Relaxed structures: K2SnSeTe

The amount of Bi in K2SnSeTe was varied, by putting it in place of one Te atom in cells of 40 and 20 atoms. In each cell the atoms and the lattice relaxed.

K2SnSeTe (P21/m), relaxed in PBEsol:
{"group": "P2_1/m", "cell": {"a": 9.171, "b": 4.421, "c": 9.64, "beta": 102.08}, "sites": [["K", "2e", 0.1366, 0.75, 0.3912], ["K", "2e", 0.3003, 0.75, 0.8951], ["Se", "2e", 0.2202, 0.25, 0.6483], ["Sn", "2e", 0.4945, 0.25, 0.621], ["Te", "2e", 0.3493, 0.25, 0.1896]]}

K2SnSeTe (P21/m), relaxed in r2SCAN+rVV10:
{"group": "P2_1/m", "cell": {"a": 9.119, "b": 4.444, "c": 9.668, "beta": 102.52}, "sites": [["K", "2e", 0.134, 0.75, 0.3875], ["K", "2e", 0.297, 0.75, 0.8948], ["Se", "2e", 0.2217, 0.25, 0.6465], ["Sn", "2e", 0.4971, 0.25, 0.6223], ["Te", "2e", 0.3455, 0.25, 0.1861]]}

Bi substituting for Te in K2SnSeTe (P21/m), 12.5% Bi, relaxed in r2SCAN:
40
Lattice="7.1075 0 9.5789 -9.2181 8.8855 0.0353 -9.2181 -8.8855 0.0353" pbc="T T T"
K -2.968 -3.341 0.993
K -12.186 1.119 1.028
K -12.238 -3.277 1.111
K -3.02 1.055 1.076
Te -6.399 -3.363 1.79
Te -15.617 1.142 1.825
Te -6.426 1.071 1.878
Te -6.426 5.593 1.878
Se -2.794 -1.162 3.404
Se -12.012 -1.059 3.439
Se -12.015 3.332 3.392
Se -2.799 3.332 3.375
Sn -5.359 -5.553 3.625
Sn -5.375 3.332 3.622
Sn -5.362 -1.244 3.674
Sn -14.58 -0.978 3.709
K -8.791 -5.553 3.773
K -8.784 -1.118 3.792
K 0.434 -1.103 3.756
K -8.797 3.332 3.787
K -2.509 -3.348 5.838
K -2.534 1.104 5.828
K -2.534 5.56 5.828
K -11.727 1.126 5.874
Sn -5.962 1.092 5.98
Sn -5.962 5.572 5.98
Sn -5.952 -7.66 6.145
Sn -5.952 -3.447 6.145
Se -8.54 -3.337 6.23
Se 0.692 -3.325 6.211
Se -8.526 1.103 6.246
Se 0.678 1.115 6.195
Te -4.921 -1.129 7.791
Te 4.297 -1.092 7.756
Te -4.919 3.332 7.772
Bi -4.84 -5.553 7.908
K -8.359 -1.128 8.609
K 0.859 -1.093 8.574
K -8.369 3.332 8.589
K 0.804 3.332 8.599

Bi substituting for Te in K2SnSeTe (P21/m), 12.5% Bi, relaxed in PBEsol:
40
Lattice="7.1293 0 9.4948 -9.1911 8.7571 -0.0061 -9.1911 -8.7571 -0.0061" pbc="T T T"
K -2.985 -3.287 0.973
K -12.213 -3.233 1.048
K -12.176 1.097 0.967
K -3.022 1.044 1.054
Te -6.376 -3.301 1.76
Te -15.568 1.112 1.754
Te -6.392 1.064 1.841
Te -6.392 5.504 1.841
Se -11.95 3.284 3.293
Se -2.76 3.284 3.333
Se -2.758 -1.141 3.359
Se -11.949 -1.048 3.353
Sn -5.322 -5.473 3.58
Sn -5.327 -1.214 3.639
Sn -14.518 -0.975 3.633
Sn -5.333 3.284 3.575
K -8.742 -5.473 3.681
K -8.741 -1.101 3.7
K 0.45 -1.089 3.706
K -8.752 3.284 3.691
K -2.479 -3.303 5.76
K -11.67 1.114 5.754
K -2.503 1.088 5.759
K -2.503 5.48 5.759
Sn -5.925 1.083 5.861
Sn -5.925 5.485 5.861
Sn -5.914 -7.559 6.006
Sn -5.914 -3.388 6.006
Se -8.503 -3.289 6.111
Se 0.702 -3.28 6.134
Se -8.489 1.091 6.128
Se 0.688 1.1 6.117
Te -4.877 3.284 7.646
Te -4.873 -1.104 7.66
Te 4.318 -1.085 7.666
Bi -4.786 -5.473 7.768
K -8.272 -1.113 8.462
K 0.919 -1.076 8.468
K -8.286 3.284 8.451
K 0.869 3.284 8.492

Bi substituting for Te in K2SnSeTe (P21/m), 12.5% Bi, relaxed in r2SCAN+rVV10:
40
Lattice="7.0382 0 9.4623 -9.1378 8.8034 0.0419 -9.1378 -8.8034 0.0419" pbc="T T T"
K -2.937 -3.304 0.992
K -12.075 1.103 1.034
K -12.128 -3.252 1.11
K -2.991 1.051 1.068
Te -6.37 -3.318 1.767
Te -15.508 1.117 1.809
Te -6.4 1.075 1.835
Te -6.4 5.527 1.835
Se -11.911 -1.056 3.433
Se -2.774 -1.145 3.391
Se -11.913 3.301 3.379
Se -2.783 3.301 3.366
Sn -5.329 -5.502 3.603
Sn -5.349 3.301 3.587
K -8.732 -5.502 3.69
Sn -5.332 -1.222 3.661
K -8.725 -1.104 3.708
K 0.413 -1.097 3.666
Sn -14.47 -0.979 3.703
K -8.739 3.301 3.705
K -2.478 -3.314 5.81
K -2.501 1.095 5.811
K -2.501 5.508 5.811
K -11.616 1.114 5.852
Sn -5.899 1.091 5.908
Sn -5.899 5.511 5.908
Sn -5.887 -7.598 6.053
Sn -5.887 -3.406 6.053
Se -8.468 -3.304 6.137
Se 0.684 -3.296 6.117
Se 0.669 1.104 6.095
Se -8.453 1.095 6.159
Te -4.854 -1.108 7.724
Te 4.284 -1.092 7.682
Te -4.863 3.301 7.713
Bi -4.779 -5.502 7.829
K -8.296 -1.121 8.508
K 0.842 -1.08 8.466
K -8.319 3.301 8.498
K 0.789 3.301 8.485

Bi substituting for Te in K2SnSeTe (P21/m), 12.5% Bi, relaxed in HSE06:
40
Lattice="7.1451 0 9.6267 -9.269 8.877 0.037 -9.269 -8.877 0.037" pbc="T T T"
K -2.999 -3.339 0.986
K -12.268 1.12 1.023
K -12.326 -3.27 1.115
K -3.057 1.051 1.078
Te -6.419 -3.364 1.822
Te -15.688 1.145 1.859
Te -6.447 1.062 1.925
Te -6.447 5.596 1.925
Se -2.819 -1.168 3.405
Se -12.088 -1.052 3.442
Se -12.09 3.329 3.391
Se -2.824 3.329 3.375
Sn -5.379 -5.548 3.642
Sn -5.397 3.329 3.642
Sn -5.386 -1.253 3.69
Sn -14.655 -0.966 3.727
K -8.836 -5.548 3.819
K -8.832 -1.115 3.84
K 0.437 -1.105 3.803
K -8.843 3.329 3.834
K -2.524 -3.352 5.847
K -2.553 1.101 5.83
K -2.553 5.557 5.83
K -11.793 1.133 5.884
Sn -6.007 1.09 6.011
Sn -6.007 5.568 6.011
Sn 3.274 1.225 6.142
Sn -5.995 -3.444 6.179
Se 0.689 1.115 6.245
Se -8.58 -3.334 6.282
Se 0.701 -3.322 6.262
Se -8.568 1.102 6.299
Te -4.969 -1.137 7.799
Te 4.3 -1.082 7.762
Te -4.962 3.329 7.78
Bi -4.868 -5.548 7.917
K 0.875 -1.091 8.627
K -8.394 3.329 8.642
K -8.394 -1.128 8.664
K 0.831 3.329 8.655

Bi substituting for Te in K2SnSeTe (P21/m), 25% Bi, spin-polarized, relaxed in r2SCAN:
20
Lattice="0 -8.8206 0 9.236 0 -0.0524 -2.1321 4.4103 9.6587" pbc="T T T"
K 6.204 -7.709 1.005
K 6.204 -3.316 1.005
Te 2.797 -7.729 1.801
Te 2.797 -3.297 1.801
Se 6.413 -5.513 3.333
Se 6.428 -1.103 3.365
Sn 3.84 -5.513 3.593
Sn 3.87 -1.103 3.696
K 0.414 -5.513 3.751
K 0.437 -1.103 3.751
K 6.719 -3.306 5.789
K 6.719 1.101 5.789
Sn 3.262 -3.369 6.093
Sn 3.262 1.164 6.093
Se 0.679 -3.297 6.204
Se 0.679 1.092 6.204
Te 4.29 -1.103 7.777
Bi 4.396 3.308 7.826
K 0.835 -1.103 8.604
K 0.794 3.308 8.584

Bi substituting for Te in K2SnSeTe (P21/m), 25% Bi, spin-polarized, relaxed in PBEsol:
20
Lattice="0 -8.6954 0 9.2099 0 -0.0218 -2.0947 4.3477 9.5536" pbc="T T T"
K 6.171 -7.605 1.026
K 6.171 -3.264 1.026
Te 2.797 -7.61 1.814
Te 2.797 -3.259 1.814
Se 6.418 -5.435 3.331
Se 6.428 -1.087 3.367
Sn 3.848 -5.435 3.588
K 0.425 -5.435 3.708
K 0.443 -1.087 3.716
Sn 3.866 -1.087 3.684
K 6.714 -3.261 5.763
K 6.714 1.087 5.763
Sn 3.265 -3.33 6.012
Sn 3.265 1.156 6.012
Se 0.681 -3.257 6.135
Se 0.681 1.083 6.135
Te 4.301 -1.087 7.684
Bi 4.42 3.261 7.742
K 0.89 -1.087 8.503
K 0.86 3.261 8.494

Bi substituting for Te in K2SnSeTe (P21/m), 25% Bi, spin-polarized, relaxed in r2SCAN+rVV10:
20
Lattice="0 -8.7405 0 9.1532 0 -0.0738 -2.136 4.3703 9.5419" pbc="T T T"
K 6.145 -7.637 0.984
K 6.145 -3.289 0.984
Te 2.737 -7.658 1.752
Te 2.737 -3.268 1.752
Se 6.342 -5.463 3.306
Se 6.359 -1.093 3.33
Sn 3.779 -5.463 3.55
K 0.406 -1.093 3.647
K 0.382 -5.463 3.653
Sn 3.81 -1.093 3.66
K 6.661 -3.271 5.748
K 6.661 1.086 5.748
Sn 3.238 -3.344 5.997
Sn 3.238 1.159 5.997
Se 0.665 -3.266 6.095
Se 0.665 1.081 6.095
Te 4.271 -1.093 7.689
Bi 4.362 3.278 7.746
K 0.81 -1.093 8.485
K 0.757 3.278 8.464
